Relaxed structures: Li3Fe3TeO8

The amount of P in Li3Fe3TeO8 was varied, by putting it in place of one O atom (6-fold site) in cells of 30 and 15 atoms. In each cell the atoms and the lattice relaxed.

P substituting for O (6-fold site) in Li3Fe3TeO8 (R-3m), 6.25% P, spin-polarized, relaxed in PBEsol (VASP):
{"group": "R3m", "cell": {"a": 6.052, "c": 30.202}, "sites": [["Fe", "9b", 0.0018, 0.5009, 0.9951], ["Fe", "9b", 0.0034, 0.5017, 0.5025], ["Li", "9b", 0.0349, 0.5174, 0.7575], ["Li", "9b", 0.1688, 0.3376, 0.5823], ["O", "3a", 0, 0, 0.1302], ["O", "3a", 0, 0, 0.6285], ["O", "3a", 0, 0, 0.8722], ["O", "9b", 0.022, 0.511, 0.1314], ["O", "9b", 0.0269, 0.5135, 0.6263], ["O", "9b", 0.1762, 0.3523, 0.6995], ["O", "9b", 0.1793, 0.3586, 0.2045], ["P", "3a", 0, 0, 0.3728], ["Te", "3a", 0, 0, 0.5009], ["Te", "3a", 0, 0, 0.9977]]}

P substituting for O (6-fold site) in Li3Fe3TeO8 (R-3m), 12.5% P, spin-polarized, relaxed in PBEsol (VASP):
{"group": "R3m", "cell": {"a": 6.035, "c": 15.775}, "sites": [["Fe", "9b", 0.1777, 0.3555, 0.3275], ["Li", "9b", 0.1843, 0.3686, 0.8507], ["O", "3a", 0, 0, 0.2593], ["O", "9b", 0.0173, 0.5086, 0.7294], ["O", "9b", 0.179, 0.358, 0.5897], ["P", "3a", 0, 0, 0.7519], ["Te", "3a", 0, 0, 0.9971]]}
